Relaxed structures: Fe6PtPdNi2

The amount of Cr in Fe6PtPdNi2 was varied, by putting it in place of one Fe atom (site 3 of 6) in cells of 20 and 10 atoms. In each cell the atoms and the lattice relaxed.

Fe6PtPdNi2 (P4mm), spin-polarized, relaxed in WC (GPAW):
{"group": "P4mm", "cell": {"a": 2.658, "c": 17.162}, "sites": [["Fe", "1a", 0, 0, 0.0846], ["Fe", "1a", 0, 0, 0.3032], ["Fe", "1a", 0, 0, 0.4942], ["Fe", "1a", 0, 0, 0.7145], ["Fe", "1a", 0, 0, 0.9032], ["Fe", "1b", 0.5, 0.5, 0.993], ["Ni", "1b", 0.5, 0.5, 0.3982], ["Ni", "1b", 0.5, 0.5, 0.8113], ["Pd", "1b", 0.5, 0.5, 0.1932], ["Pt", "1b", 0.5, 0.5, 0.6046]]}

Cr substituting for Fe (site 3 of 6) in Fe6PtPdNi2 (P4mm), 8.33% Cr, spin-polarized, relaxed in PBEsol (our DFT code) (doubtful):
20
Lattice="-2.645 2.645 0 -2.645 -2.645 0 2.645 0 17.1336" pbc="T T T"
Fe -2.645 0 1.442
Fe 0 0 1.41
Pd -1.323 -1.323 3.309
Pd -1.323 1.323 3.309
Fe -2.645 0 5.205
Cr 0 0 5.166
Ni -1.323 -1.323 6.826
Ni -1.323 1.323 6.826
Fe -2.645 0 8.487
Fe 0 0 8.487
Pt -1.323 -1.323 10.363
Pt -1.323 1.323 10.363
Fe -2.645 0 12.246
Fe 0 0 12.242
Ni -1.323 -1.323 13.908
Ni -1.323 1.323 13.908
Fe -2.645 0 15.486
Fe 0 0 15.474
Fe -1.323 -1.323 17.006
Fe -1.323 1.323 17.006

Cr substituting for Fe (site 3 of 6) in Fe6PtPdNi2 (P4mm), 16.7% Cr, spin-polarized, relaxed in PBEsol (our DFT code):
10
Lattice="2.6311 0 0 0 2.6311 0 0 0 17.2244" pbc="T T T"
Fe 0 0 1.448
Pd 1.316 1.316 3.347
Cr 0 0 5.227
Ni 1.316 1.316 6.829
Fe 0 0 8.524
Pt 1.316 1.316 10.409
Fe 0 0 12.301
Ni 1.316 1.316 13.978
Fe 0 0 15.562
Fe 1.316 1.316 17.11

Cr substituting for Fe (site 3 of 6) in Fe6PtPdNi2 (P4mm), 16.7% Cr, spin-polarized, relaxed in WC (GPAW):
10
Lattice="2.6371 0 0 0 2.6371 0 0 0 17.3362" pbc="T T T"
Fe 0 0 1.47
Pd 1.319 1.319 3.383
Cr 0 0 5.266
Ni 1.319 1.319 6.876
Fe 0 0 8.573
Pt 1.319 1.319 10.471
Fe 0 0 12.376
Ni 1.319 1.319 14.055
Fe 0 0 15.656
Fe 1.319 1.319 17.223

Cr substituting for Fe (site 3 of 6) in Fe6PtPdNi2 (P4mm), 16.7% Cr, spin-polarized, relaxed in HSE06 (our DFT code) (doubtful):
10
Lattice="2.8151 0 0 0 2.8151 0 0 0 16.7247" pbc="T T T"
Fe 0 0 1.445
Pd 1.408 1.408 3.144
Cr 0 0 5.127
Ni 1.408 1.408 6.902
Fe 0 0 8.274
Pt 1.408 1.408 10.007
Fe 0 0 11.888
Ni 1.408 1.408 13.589
Fe 0 0 15.023
Fe 1.408 1.408 16.588
